Relaxed structures: Cu2CdSnTe4

In Cu2CdSnTe4, a fraction x of the Cd atoms was replaced by Hg. Every composition used one cell of 16 atoms with 2 of these sites, and the atoms and the lattice relaxed.

Cu2CdSnTe4 (Fmm2), relaxed in PBEsol (GPAW):
{"group": "Fmm2", "cell": {"a": 8.752, "b": 8.759, "c": 12.252}, "sites": [["Cd", "4a", 0, 0, 0], ["Cu", "8b", 0.25, 0.25, 0.25], ["Sn", "4a", 0, 0, 0.5], ["Te", "8c", 0, 0.2498, 0.6428], ["Te", "8d", 0.2499, 0, 0.3571]]}

Cu2CdSnTe4 (Fmm2), relaxed in SG4 (VASP):
{"group": "Fmm2", "cell": {"a": 8.762, "b": 8.772, "c": 12.239}, "sites": [["Cd", "4a", 0, 0, 0.0001], ["Cu", "8b", 0.25, 0.25, 0.2501], ["Sn", "4a", 0, 0, 0.5], ["Te", "8c", 0, 0.2491, 0.6434], ["Te", "8d", 0.2492, 0, 0.3565]]}

Cu2CdSnTe4 (Fmm2), relaxed in r2SCAN (VASP):
{"group": "Fmm2", "cell": {"a": 8.846, "b": 8.85, "c": 12.369}, "sites": [["Cd", "4a", 0, 0, 0], ["Cu", "8b", 0.25, 0.25, 0.2501], ["Sn", "4a", 0, 0, 0.5], ["Te", "8c", 0, 0.2473, 0.6417], ["Te", "8d", 0.2473, 0, 0.3582]]}

Cu4CdHgSn2Te8 (Amm2), relaxed in SG4 (VASP):
{"group": "Amm2", "cell": {"a": 8.777, "b": 8.766, "c": 12.23}, "sites": [["Cd", "2b", 0.5, 0, 0.4998], ["Cu", "8f", 0.2499, 0.2499, 0.7501], ["Hg", "2a", 0, 0, 0.0001], ["Sn", "2a", 0, 0, 0.4996], ["Sn", "2b", 0.5, 0, 0.0006], ["Te", "4c", 0.249, 0, 0.643], ["Te", "4c", 0.2509, 0, 0.1443], ["Te", "4d", 0, 0.2489, 0.356], ["Te", "4e", 0.5, 0.249, 0.8565]]}

Cu2HgSnTe4 (Fmm2), relaxed in SG4 (VASP):
{"group": "Fmm2", "cell": {"a": 8.765, "b": 8.782, "c": 12.226}, "sites": [["Cu", "8b", 0.25, 0.25, 0.2501], ["Hg", "4a", 0, 0, 0.9999], ["Sn", "4a", 0, 0, 0.5002], ["Te", "8c", 0, 0.249, 0.6439], ["Te", "8d", 0.2487, 0, 0.356]]}
